Relaxed structures: Hf3C2

Films of Hf3C2 with (11-20) faces were cut to different thicknesses. Each has the bulk's composition, and bare surfaces. The in-plane lattice was held at the bulk's, and all atoms relaxed.

Hf3C2 (R-3m), relaxed in r2SCAN:
{"group": "R-3m", "cell": {"a": 3.287, "c": 23.884}, "sites": [["C", "6c", 0, 0, 0.3911], ["Hf", "3a", 0, 0, 0], ["Hf", "6c", 0, 0, 0.2256]]}

Hf3C2 (R-3m), relaxed in PBEsol:
{"group": "R-3m", "cell": {"a": 3.263, "c": 23.68}, "sites": [["C", "6c", 0, 0, 0.3912], ["Hf", "3a", 0, 0, 0], ["Hf", "6c", 0, 0, 0.2255]]}

The (11-20) surface of Hf3C2 (R-3m), 4.9 Å film, relaxed in r2SCAN:
15
Lattice="8.1844 0.0025 0 -1.3219 5.538 0 0 0 16.2634" pbc="T T F"
C 6.551 0.685 6.567
Hf 2.299 1.306 6.616
Hf -0.661 2.769 6.595
Hf 4.563 4.234 6.616
C 0.311 4.855 6.567
Hf 0 0 8.132
Hf 5.187 1.318 8.132
C 0.849 2.103 8.132
C 6.014 3.438 8.132
Hf 1.676 4.223 8.132
Hf 2.299 1.306 9.648
Hf 4.563 4.234 9.648
C 6.551 0.685 9.697
Hf -0.661 2.769 9.669
C 0.311 4.855 9.697

The (11-20) surface of Hf3C2 (R-3m), 4.9 Å film, relaxed in PBEsol:
15
Lattice="8.115 0 0 -1.3124 5.4979 0 0 0 16.2634" pbc="T T F"
C 6.496 0.67 6.576
Hf 2.28 1.319 6.627
Hf -0.656 2.749 6.6
Hf 4.523 4.179 6.627
C 0.306 4.828 6.576
Hf 0 0 8.132
Hf 5.138 1.299 8.132
C 0.836 2.097 8.132
C 5.966 3.401 8.132
Hf 1.664 4.198 8.132
Hf 2.28 1.319 9.636
Hf 4.523 4.179 9.636
C 6.496 0.67 9.688
Hf -0.656 2.749 9.664
C 0.306 4.828 9.688

The (11-20) surface of Hf3C2 (R-3m), 6.5 Å film, relaxed in r2SCAN:
20
Lattice="8.1844 0.0025 0 -1.3219 5.538 0 0 0 17.8951" pbc="T T F"
C 6.558 0.684 6.638
Hf 2.346 1.289 6.571
Hf 4.517 4.252 6.571
C 0.305 4.856 6.638
Hf -0.661 2.769 6.657
C 0.899 2.114 8.025
C 5.964 3.426 8.025
Hf 0 0 8.085
Hf 5.15 1.304 8.137
Hf 1.712 4.237 8.137
Hf 2.373 1.468 9.758
Hf -0.661 2.769 9.811
Hf 4.489 4.073 9.758
C 6.625 0.657 9.87
C 0.238 4.883 9.87
Hf 0 0 11.238
Hf 5.178 1.482 11.324
C 0.966 2.087 11.257
C 5.897 3.453 11.257
Hf 1.685 4.058 11.324

The (11-20) surface of Hf3C2 (R-3m), 6.5 Å film, relaxed in PBEsol:
20
Lattice="8.115 0 0 -1.3124 5.4979 0 0 0 17.8951" pbc="T T F"
C 6.492 0.672 6.629
Hf 2.314 1.304 6.585
Hf 4.489 4.194 6.585
C 0.31 4.826 6.629
Hf -0.656 2.749 6.661
Hf 0 0 8.105
Hf 5.122 1.281 8.148
C 0.892 2.108 8.053
C 5.911 3.39 8.053
Hf 1.68 4.217 8.148
Hf 2.336 1.468 9.748
Hf 4.466 4.03 9.748
C 6.567 0.641 9.842
Hf -0.656 2.749 9.79
C 0.236 4.857 9.842
Hf 0 0 11.234
Hf 5.145 1.445 11.31
C 0.966 2.077 11.267
C 5.836 3.421 11.267
Hf 1.657 4.053 11.31

The (11-20) surface of Hf3C2 (R-3m), 8.2 Å film, relaxed in r2SCAN:
25
Lattice="8.1844 0.0025 0 -1.3219 5.538 0 0 0 19.5268" pbc="T T F"
C 6.549 0.685 6.592
Hf 2.308 1.306 6.577
Hf -0.661 2.769 6.627
Hf 4.554 4.234 6.577
C 0.313 4.856 6.592
C 0.889 2.123 8.046
C 5.973 3.417 8.046
Hf 0 0 8.143
Hf 5.181 1.277 8.144
Hf 1.681 4.264 8.144
C 6.622 0.625 9.763
Hf 2.301 1.479 9.763
Hf -0.661 2.769 9.763
Hf 4.561 4.061 9.763
C 0.241 4.915 9.763
Hf 0 0 11.383
Hf 5.181 1.277 11.383
Hf 1.681 4.264 11.383
C 0.889 2.123 11.481
C 5.973 3.417 11.481
C 6.549 0.685 12.935
Hf 2.308 1.306 12.95
Hf -0.661 2.769 12.9
Hf 4.554 4.234 12.95
C 0.313 4.856 12.935

The (11-20) surface of Hf3C2 (R-3m), 8.2 Å film, relaxed in PBEsol:
25
Lattice="8.115 0 0 -1.3124 5.4979 0 0 0 19.5268" pbc="T T F"
C 6.497 0.672 6.608
Hf 2.292 1.311 6.605
Hf -0.656 2.749 6.639
Hf 4.511 4.187 6.605
C 0.305 4.826 6.608
Hf 0 0 8.145
C 0.883 2.116 8.069
C 5.92 3.381 8.069
Hf 5.139 1.258 8.156
Hf 1.663 4.24 8.156
C 6.565 0.614 9.763
Hf 2.275 1.48 9.763
Hf -0.656 2.749 9.763
Hf 4.527 4.018 9.763
C 0.237 4.884 9.763
Hf 0 0 11.382
Hf 5.139 1.258 11.371
Hf 1.663 4.24 11.371
C 0.883 2.116 11.458
C 5.92 3.381 11.458
C 6.497 0.672 12.918
Hf 2.292 1.311 12.921
Hf -0.656 2.749 12.888
Hf 4.511 4.187 12.921
C 0.305 4.826 12.918

The (11-20) surface of Hf3C2 (R-3m), 9.8 Å film, relaxed in r2SCAN:
30
Lattice="8.1844 0.0025 0 -1.3219 5.538 0 0 0 21.1585" pbc="T T F"
C 6.557 0.686 6.583
Hf 2.331 1.29 6.569
Hf -0.661 2.769 6.628
Hf 4.531 4.251 6.569
C 0.306 4.854 6.583
C 0.894 2.132 8.034
C 5.969 3.408 8.034
Hf 0 0 8.124
Hf 5.191 1.27 8.149
Hf 1.672 4.271 8.149
Hf 2.298 1.506 9.747
Hf 4.565 4.034 9.747
C 6.621 0.613 9.769
Hf -0.661 2.769 9.789
C 0.242 4.927 9.769
Hf 0 0 11.369
Hf 5.226 1.265 11.411
C 0.903 2.158 11.39
C 5.96 3.382 11.39
Hf 1.637 4.275 11.411
Hf 2.333 1.502 13.009
Hf -0.661 2.769 13.034
Hf 4.53 4.039 13.009
C 6.63 0.639 13.125
C 0.233 4.901 13.125
Hf 0 0 14.53
Hf 5.192 1.482 14.59
C 0.967 2.085 14.576
C 5.896 3.455 14.576
Hf 1.671 4.059 14.59

The (11-20) surface of Hf3C2 (R-3m), 9.8 Å film, relaxed in PBEsol:
30
Lattice="8.115 0 0 -1.3124 5.4979 0 0 0 21.1585" pbc="T T F"
C 6.5 0.674 6.601
Hf 2.313 1.296 6.6
Hf -0.656 2.749 6.645
Hf 4.489 4.202 6.6
C 0.303 4.824 6.601
Hf 0 0 8.137
C 0.885 2.122 8.064
C 5.917 3.376 8.064
Hf 5.149 1.256 8.167
Hf 1.654 4.242 8.167
Hf 2.271 1.498 9.749
Hf 4.531 4 9.749
C 6.562 0.606 9.772
Hf -0.656 2.749 9.782
C 0.241 4.892 9.772
Hf 0 0 11.376
Hf 5.187 1.251 11.41
C 0.897 2.143 11.387
C 5.906 3.355 11.387
Hf 1.615 4.247 11.41
Hf 2.31 1.493 12.992
Hf -0.656 2.749 13.022
Hf 4.492 4.004 12.992
C 6.573 0.627 13.094
C 0.229 4.871 13.094
Hf 0 0 14.513
Hf 5.146 1.453 14.559
C 0.959 2.075 14.558
C 5.844 3.423 14.558
Hf 1.657 4.045 14.559
